NbW2MoS8 (Imm2)

The starting structure is that of WS2 (P6_3/mmc), with 1/4 of the W replaced by Mo and 1/4 of the W replaced by Nb in one ordered arrangement.

How was it computed?
PBE+D3(BJ): plane-wave DFT (VASP), gave the structure

Computing times, on virtual CPUs of a shared server
Method | k-points | One run
PBE+D3(BJ) (VASP) | 9×9×9 | 3.1 min on 6 CPUs
One run is the wall time to compute the 12-atom cell from scratch, at fixed geometry with those k-points, plus any analysis of its bands, orbitals and charges, which differs between methods.

The density of states is a broadened average over interpolated bands, and can be 20% or more from the value at the Fermi level itself. The orbitals' densities at the program's own Fermi level add up to more than the PBE+D3(BJ) density of states. Two such values in three are over 10% too low, and some by half. The formation energy's elemental references include the S8 molecule. A review of the runs doubts the density of states, as the average over energy may be far from the value at the Fermi level itself, and can even change the other way.

What does the calculation predict?
Property | PBE+D3(BJ)
Formation energy (eV/atom) | −1.011
Volume per atom (Å³) | 17.58
Density of states within 0.4 eV of E_F (states/eV per atom) | 0.24

It has no band gap in PBE+D3(BJ), and the states at the Fermi level are mainly Mo d, Nb d and S p.

Where are the atoms?
The crystal is orthorhombic (Imm2). Its primitive cell in extended XYZ format, in Å:
12
Lattice="0 0 -3.1915 5.5291 0 0 2.7646 -11.952 1.5957" pbc="T T T"
S 4.607 -4.418 -1.596
S 6.427 -10.367 -1.596
S 4.608 -7.535 -1.596
S 3.663 -1.585 0
S 1.844 -4.417 0
S 3.712 -10.396 0
S 1.842 -7.534 0
S 0.947 -1.556 -1.596
Nb 4.592 0 -1.596
Mo 1.854 0 0
W 3.686 -5.977 0
W 6.45 -5.975 -1.596